Relaxed structures: Y2RuNi

In Y2RuNi, one Y atom in 16 was replaced by Lu or Hf. All runs used one cell of 32 atoms, in which the atoms and the lattice relaxed.

Y2RuNi (P4/mmm), relaxed in r2SCAN (our DFT code):
{"group": "P4/mmm", "cell": {"a": 3.4, "c": 6.696}, "sites": [["Ni", "1c", 0.5, 0.5, 0], ["Ru", "1d", 0.5, 0.5, 0.5], ["Y", "2g", 0, 0, 0.2513]]}

Y2RuNi (P4/mmm), relaxed in PBEsol (our DFT code):
{"group": "P4/mmm", "cell": {"a": 3.357, "c": 6.651}, "sites": [["Ni", "1c", 0.5, 0.5, 0], ["Ru", "1d", 0.5, 0.5, 0.5], ["Y", "2g", 0, 0, 0.251]]}

Y2RuNi (P4/mmm), relaxed in N12 (VASP):
{"group": "P4/mmm", "cell": {"a": 3.37, "c": 6.688}, "sites": [["Ni", "1c", 0.5, 0.5, 0], ["Ru", "1d", 0.5, 0.5, 0.5], ["Y", "2g", 0, 0, 0.2521]]}

Y2RuNi (P4/mmm), relaxed in r2SCAN+SOC (our DFT code):
{"group": "P4/mmm", "cell": {"a": 3.4, "c": 6.696}, "sites": [["Ni", "1c", 0.5, 0.5, 0], ["Ru", "1d", 0.5, 0.5, 0.5], ["Y", "2g", 0, 0, 0.2512]]}

Y2RuNi (P4/mmm), relaxed in HSE06 (our DFT code):
{"group": "P4/mmm", "cell": {"a": 3.404, "c": 6.675}, "sites": [["Ni", "1c", 0.5, 0.5, 0], ["Ru", "1d", 0.5, 0.5, 0.5], ["Y", "2g", 0, 0, 0.2531]]}

Lu substituting for Y in Y2RuNi (P4/mmm), 1 in 16, relaxed in r2SCAN (our DFT code):
{"group": "I4mm", "cell": {"a": 9.603, "c": 13.364}, "sites": [["Lu", "2a", 0, 0, 0.1269], ["Ni", "8d", 0, 0.2464, 0.0014], ["Ni", "8d", 0, 0.2497, 0.5], ["Ru", "8d", 0, 0.2485, 0.2488], ["Ru", "8d", 0, 0.2502, 0.75], ["Y", "2a", 0, 0, 0.3737], ["Y", "2a", 0, 0, 0.6261], ["Y", "2a", 0, 0, 0.8757], ["Y", "4b", 0, 0.5, 0.1254], ["Y", "4b", 0, 0.5, 0.3745], ["Y", "8c", 0.2489, 0.2489, 0.1252], ["Y", "8c", 0.2498, 0.2498, 0.3741]]}

Lu substituting for Y in Y2RuNi (P4/mmm), 1 in 16, relaxed in PBEsol (our DFT code):
{"group": "I4mm", "cell": {"a": 9.485, "c": 13.274}, "sites": [["Lu", "2a", 0, 0, 0.1266], ["Ni", "8d", 0, 0.2465, 0.0013], ["Ni", "8d", 0, 0.2496, 0.5], ["Ru", "8d", 0, 0.2487, 0.2489], ["Ru", "8d", 0, 0.2502, 0.75], ["Y", "2a", 0, 0, 0.3738], ["Y", "2a", 0, 0, 0.6259], ["Y", "2a", 0, 0, 0.8757], ["Y", "4b", 0, 0.5, 0.1252], ["Y", "4b", 0, 0.5, 0.3746], ["Y", "8c", 0.249, 0.249, 0.1251], ["Y", "8c", 0.2499, 0.2499, 0.3743]]}

Lu substituting for Y in Y2RuNi (P4/mmm), 1 in 16, relaxed in N12 (VASP):
{"group": "I4mm", "cell": {"a": 9.522, "c": 13.352}, "sites": [["Lu", "2a", 0, 0, 0.1267], ["Ni", "8d", 0, 0.2474, 0.0009], ["Ni", "8d", 0, 0.2495, 0.5002], ["Ru", "8d", 0, 0.249, 0.2491], ["Ru", "8d", 0, 0.2502, 0.75], ["Y", "2a", 0, 0, 0.3734], ["Y", "2a", 0, 0, 0.6266], ["Y", "2a", 0, 0, 0.8751], ["Y", "4b", 0, 0.5, 0.1259], ["Y", "4b", 0, 0.5, 0.3742], ["Y", "8c", 0.2491, 0.2491, 0.1256], ["Y", "8c", 0.2498, 0.2498, 0.3737]]}

Lu substituting for Y in Y2RuNi (P4/mmm), 1 in 16, relaxed in r2SCAN+SOC (our DFT code):
{"group": "I4mm", "cell": {"a": 9.603, "c": 13.366}, "sites": [["Lu", "2a", 0, 0, 0.1269], ["Ni", "8d", 0, 0.2461, 0.0015], ["Ni", "8d", 0, 0.2496, 0.5], ["Ru", "8d", 0, 0.2484, 0.2487], ["Ru", "8d", 0, 0.2502, 0.7499], ["Y", "2a", 0, 0, 0.3736], ["Y", "2a", 0, 0, 0.6261], ["Y", "2a", 0, 0, 0.8758], ["Y", "4b", 0, 0.5, 0.1254], ["Y", "4b", 0, 0.5, 0.3745], ["Y", "8c", 0.2489, 0.2489, 0.1252], ["Y", "8c", 0.2498, 0.2498, 0.3741]]}

Lu substituting for Y in Y2RuNi (P4/mmm), 1 in 16, relaxed in HSE06 (our DFT code):
{"group": "I4mm", "cell": {"a": 9.617, "c": 13.328}, "sites": [["Lu", "2a", 0, 0, 0.1278], ["Ni", "8d", 0, 0.2476, 0.0009], ["Ni", "8d", 0, 0.2499, 0.5], ["Ru", "8d", 0, 0.249, 0.2493], ["Ru", "8d", 0, 0.2501, 0.7499], ["Y", "2a", 0, 0, 0.373], ["Y", "2a", 0, 0, 0.6269], ["Y", "2a", 0, 0, 0.8746], ["Y", "4b", 0, 0.5, 0.1264], ["Y", "4b", 0, 0.5, 0.3735], ["Y", "8c", 0.2491, 0.2491, 0.1262], ["Y", "8c", 0.2499, 0.2499, 0.3732]]}

Hf substituting for Y in Y2RuNi (P4/mmm), 1 in 16, relaxed in r2SCAN (our DFT code):
{"group": "I4mm", "cell": {"a": 9.563, "c": 13.412}, "sites": [["Hf", "2a", 0, 0, 0.1311], ["Ni", "8d", 0, 0.2338, 0.0066], ["Ni", "8d", 0, 0.2489, 0.4994], ["Ru", "8d", 0, 0.2427, 0.2453], ["Ru", "8d", 0, 0.2512, 0.7494], ["Y", "2a", 0, 0, 0.3749], ["Y", "2a", 0, 0, 0.627], ["Y", "2a", 0, 0, 0.8762], ["Y", "4b", 0, 0.5, 0.1241], ["Y", "4b", 0, 0.5, 0.3738], ["Y", "8c", 0.2491, 0.2491, 0.1244], ["Y", "8c", 0.25, 0.25, 0.8736]]}

Hf substituting for Y in Y2RuNi (P4/mmm), 1 in 16, relaxed in PBEsol (our DFT code):
{"group": "I4mm", "cell": {"a": 9.442, "c": 13.335}, "sites": [["Hf", "2a", 0, 0, 0.1308], ["Ni", "8d", 0, 0.2333, 0.0067], ["Ni", "8d", 0, 0.2487, 0.4993], ["Ru", "8d", 0, 0.2434, 0.2455], ["Ru", "8d", 0, 0.2513, 0.7495], ["Y", "2a", 0, 0, 0.3748], ["Y", "2a", 0, 0, 0.6266], ["Y", "2a", 0, 0, 0.8759], ["Y", "4b", 0, 0.5, 0.1239], ["Y", "4b", 0, 0.5, 0.3739], ["Y", "8c", 0.2493, 0.2493, 0.1243], ["Y", "8c", 0.2499, 0.2499, 0.8738]]}

Hf substituting for Y in Y2RuNi (P4/mmm), 1 in 16, relaxed in N12 (VASP):
{"group": "I4mm", "cell": {"a": 9.475, "c": 13.401}, "sites": [["Hf", "2a", 0, 0, 0.1325], ["Ni", "8d", 0, 0.2328, 0.0072], ["Ni", "8d", 0, 0.2486, 0.4994], ["Ru", "8d", 0, 0.2427, 0.2451], ["Ru", "8d", 0, 0.2512, 0.7493], ["Y", "2a", 0, 0, 0.3753], ["Y", "2a", 0, 0, 0.6277], ["Y", "2a", 0, 0, 0.8762], ["Y", "4b", 0, 0.5, 0.1242], ["Y", "4b", 0, 0.5, 0.3733], ["Y", "8c", 0.2494, 0.2494, 0.1243], ["Y", "8c", 0.2498, 0.2498, 0.873]]}

Hf substituting for Y in Y2RuNi (P4/mmm), 1 in 16, relaxed in r2SCAN+SOC (our DFT code):
{"group": "I4mm", "cell": {"a": 9.563, "c": 13.412}, "sites": [["Hf", "2a", 0, 0, 0.131], ["Ni", "8d", 0, 0.2336, 0.0067], ["Ni", "8d", 0, 0.2489, 0.4994], ["Ru", "8d", 0, 0.2427, 0.2453], ["Ru", "8d", 0, 0.2512, 0.7494], ["Y", "2a", 0, 0, 0.3748], ["Y", "2a", 0, 0, 0.627], ["Y", "2a", 0, 0, 0.8762], ["Y", "4b", 0, 0.5, 0.1241], ["Y", "4b", 0, 0.5, 0.3738], ["Y", "8c", 0.249, 0.249, 0.1244], ["Y", "8c", 0.25, 0.25, 0.8736]]}

Hf substituting for Y in Y2RuNi (P4/mmm), 1 in 16, relaxed in HSE06 (our DFT code):
{"group": "I4mm", "cell": {"a": 9.592, "c": 13.326}, "sites": [["Hf", "2a", 0, 0, 0.133], ["Ni", "8d", 0, 0.2361, 0.0059], ["Ni", "8d", 0, 0.2496, 0.4993], ["Ru", "8d", 0, 0.2428, 0.2458], ["Ru", "8d", 0, 0.251, 0.7494], ["Y", "2a", 0, 0, 0.375], ["Y", "2a", 0, 0, 0.6281], ["Y", "2a", 0, 0, 0.876], ["Y", "4b", 0, 0.5, 0.125], ["Y", "4b", 0, 0.5, 0.3726], ["Y", "8c", 0.249, 0.249, 0.1251], ["Y", "8c", 0.2499, 0.2499, 0.8726]]}
